Relaxed structures: TaNbP2

Films of TaNbP2 with (010) faces were cut to different thicknesses. Each has the bulk's composition, and bare surfaces. Indices refer to the conventional cell of the ordered crystal (Pmm2). On the tetragonal axes of the simpler crystal in which Nb and Ta aren't told apart, (010) is of the type {100}. The in-plane lattice was held at the bulk's, and all atoms relaxed.

TaNbP2 (Pmm2), relaxed in r2SCAN (VASP):
{"group": "Pmm2", "cell": {"a": 3.33, "b": 3.33, "c": 11.426}, "sites": [["Nb", "1c", 0.5, 0, 0.7496], ["Nb", "1d", 0.5, 0.5, 0.0003], ["P", "1a", 0, 0, 0.917], ["P", "1b", 0, 0.5, 0.6666], ["P", "1c", 0.5, 0, 0.1676], ["P", "1d", 0.5, 0.5, 0.4173], ["Ta", "1a", 0, 0, 0.5002], ["Ta", "1b", 0, 0.5, 0.2509]]}

The (010) surface of TaNbP2 (Pmm2), 5.0 Å film, relaxed in r2SCAN (VASP):
12
Lattice="3.3302 0 0 0 11.4252 0 0 0 16.3148" pbc="T T F"
P 1.665 6.818 6.466
P 0 3.884 6.597
Ta 0 8.64 6.567
Nb 1.665 11.175 6.555
P 0 0.8 8.157
Nb 1.665 2.846 8.157
Ta 0 5.795 8.157
P 1.665 9.448 8.157
P 0 3.884 9.718
Ta 0 8.64 9.747
P 1.665 6.818 9.849
Nb 1.665 11.175 9.76

The (010) surface of TaNbP2 (Pmm2), 5.0 Å film, relaxed in PBEsol (Quantum ESPRESSO):
12
Lattice="3.3131 0 0 0 11.283 0 0 0 16.3148" pbc="T T F"
P 1.657 6.709 6.48
P 0 3.824 6.585
Ta 0 8.529 6.574
Nb 1.657 11.073 6.57
P 0 0.802 8.157
Nb 1.657 2.811 8.157
Ta 0 5.712 8.157
P 1.657 9.331 8.157
P 0 3.824 9.73
Ta 0 8.529 9.741
Nb 1.657 11.073 9.745
P 1.657 6.709 9.835

The (010) surface of TaNbP2 (Pmm2), 8.3 Å film, relaxed in r2SCAN (VASP):
20
Lattice="3.3302 0 0 0 11.4252 0 0 0 19.6295" pbc="T T F"
P 0 3.861 6.516
P 1.665 6.84 6.458
Ta 0 8.664 6.603
Nb 1.665 11.164 6.567
P 0 0.882 8.073
Nb 1.665 2.881 8.105
Ta 0 5.735 8.056
P 1.665 9.491 8.239
Nb 1.665 0.002 9.815
P 0 3.834 9.815
P 1.665 6.603 9.815
Ta 0 8.501 9.815
P 1.665 9.491 11.39
Nb 1.665 2.881 11.524
P 0 0.882 11.557
Ta 0 5.735 11.574
Ta 0 8.664 13.027
P 0 3.861 13.113
Nb 1.665 11.164 13.063
P 1.665 6.84 13.172

The (010) surface of TaNbP2 (Pmm2), 8.3 Å film, relaxed in PBEsol (Quantum ESPRESSO):
20
Lattice="3.3131 0 0 0 11.283 0 0 0 19.6295" pbc="T T F"
P 0 3.802 6.511
P 1.657 6.739 6.492
Ta 0 8.557 6.614
Nb 1.657 11.07 6.592
P 0 0.877 8.103
Nb 1.657 2.838 8.124
Ta 0 5.657 8.075
P 1.657 9.371 8.239
Nb 1.657 0.004 9.815
P 0 3.773 9.815
P 1.657 6.51 9.815
Ta 0 8.398 9.815
P 1.657 9.371 11.391
P 0 0.877 11.527
Nb 1.657 2.838 11.505
Ta 0 5.657 11.554
Ta 0 8.557 13.015
Nb 1.657 11.07 13.037
P 0 3.802 13.119
P 1.657 6.739 13.138

The (010) surface of TaNbP2 (Pmm2), 11.6 Å film, relaxed in r2SCAN (VASP):
28
Lattice="3.3302 0 0 0 11.4252 0 0 0 22.9443" pbc="T T F"
P 1.665 6.843 6.435
P 0 3.868 6.489
Ta 0 8.668 6.631
Nb 1.665 11.158 6.583
Ta 0 5.747 8.023
P 0 0.875 8.075
Nb 1.665 2.874 8.071
P 1.665 9.485 8.267
Nb 1.665 0.008 9.814
P 0 3.819 9.762
P 1.665 6.617 9.788
Ta 0 8.516 9.853
P 0 0.976 11.472
Nb 1.665 2.884 11.472
Ta 0 5.691 11.472
P 1.665 9.517 11.472
Nb 1.665 0.008 13.13
Ta 0 8.516 13.091
P 0 3.819 13.183
P 1.665 6.617 13.157
P 1.665 9.485 14.678
P 0 0.875 14.87
Nb 1.665 2.874 14.873
Ta 0 5.747 14.921
Ta 0 8.668 16.313
Nb 1.665 11.158 16.361
P 0 3.868 16.455
P 1.665 6.843 16.509

The (010) surface of TaNbP2 (Pmm2), 11.6 Å film, relaxed in PBEsol (Quantum ESPRESSO):
28
Lattice="3.3131 0 0 0 11.283 0 0 0 22.9443" pbc="T T F"
P 0 3.812 6.496
P 1.657 6.741 6.477
Ta 0 8.561 6.646
Nb 1.657 11.064 6.609
P 0 0.869 8.113
Nb 1.657 2.831 8.094
Ta 0 5.67 8.055
P 1.657 9.369 8.27
Nb 1.657 0.01 9.826
P 0 3.758 9.77
P 1.657 6.53 9.8
Ta 0 8.416 9.857
P 0 0.957 11.472
Nb 1.657 2.846 11.472
Ta 0 5.619 11.472
P 1.657 9.398 11.472
Nb 1.657 0.01 13.118
P 1.657 6.53 13.144
Ta 0 8.416 13.087
P 0 3.758 13.175
P 1.657 9.369 14.675
P 0 0.869 14.832
Nb 1.657 2.831 14.851
Ta 0 5.67 14.889
Ta 0 8.561 16.298
Nb 1.657 11.064 16.335
P 0 3.812 16.448
P 1.657 6.741 16.467

The (010) surface of TaNbP2 (Pmm2), 14.9 Å film, relaxed in r2SCAN (VASP):
36
Lattice="3.3302 0 0 0 11.4252 0 0 0 26.259" pbc="T T F"
P 1.665 6.849 6.424
P 0 3.868 6.469
Ta 0 8.674 6.632
Nb 1.665 11.156 6.589
Ta 0 5.747 8.004
P 0 0.874 8.078
Nb 1.665 2.873 8.051
P 1.665 9.481 8.274
P 0 3.819 9.74
Nb 1.665 0.003 9.818
P 1.665 6.619 9.77
Ta 0 8.522 9.869
Nb 1.665 2.878 11.437
Ta 0 5.697 11.442
P 0 0.969 11.467
P 1.665 9.514 11.494
Nb 1.665 0.013 13.13
P 0 3.808 13.13
P 1.665 6.638 13.13
Ta 0 8.533 13.13
P 0 0.969 14.792
Nb 1.665 2.878 14.822
Ta 0 5.697 14.817
P 1.665 9.514 14.765
Nb 1.665 0.003 16.441
Ta 0 8.522 16.39
P 0 3.819 16.519
P 1.665 6.619 16.49
P 1.665 9.481 17.985
P 0 0.874 18.181
Nb 1.665 2.873 18.208
Ta 0 5.747 18.255
Ta 0 8.674 19.627
Nb 1.665 11.156 19.67
P 0 3.868 19.79
P 1.665 6.849 19.835

The (010) surface of TaNbP2 (Pmm2), 14.9 Å film, relaxed in PBEsol (Quantum ESPRESSO):
36
Lattice="3.3131 0 0 0 11.283 0 0 0 26.259" pbc="T T F"
P 0 3.814 6.482
P 1.657 6.749 6.473
Nb 1.657 11.064 6.62
Ta 0 8.567 6.651
Ta 0 5.671 8.043
P 0 0.868 8.123
Nb 1.657 2.833 8.08
P 1.657 9.366 8.28
Nb 1.657 0.005 9.837
P 0 3.76 9.755
P 1.657 6.532 9.788
Ta 0 8.421 9.875
Nb 1.657 2.84 11.445
P 0 0.949 11.478
Ta 0 5.626 11.452
P 1.657 9.394 11.498
Nb 1.657 0.013 13.13
P 0 3.748 13.13
P 1.657 6.55 13.13
Ta 0 8.432 13.13
P 0 0.949 14.781
Nb 1.657 2.84 14.814
Ta 0 5.626 14.807
P 1.657 9.394 14.761
Nb 1.657 0.005 16.422
Ta 0 8.421 16.384
P 0 3.76 16.504
P 1.657 6.532 16.471
P 1.657 9.366 17.979
P 0 0.868 18.136
Nb 1.657 2.833 18.179
Ta 0 5.671 18.216
Ta 0 8.567 19.608
Nb 1.657 11.064 19.639
P 0 3.814 19.777
P 1.657 6.749 19.786
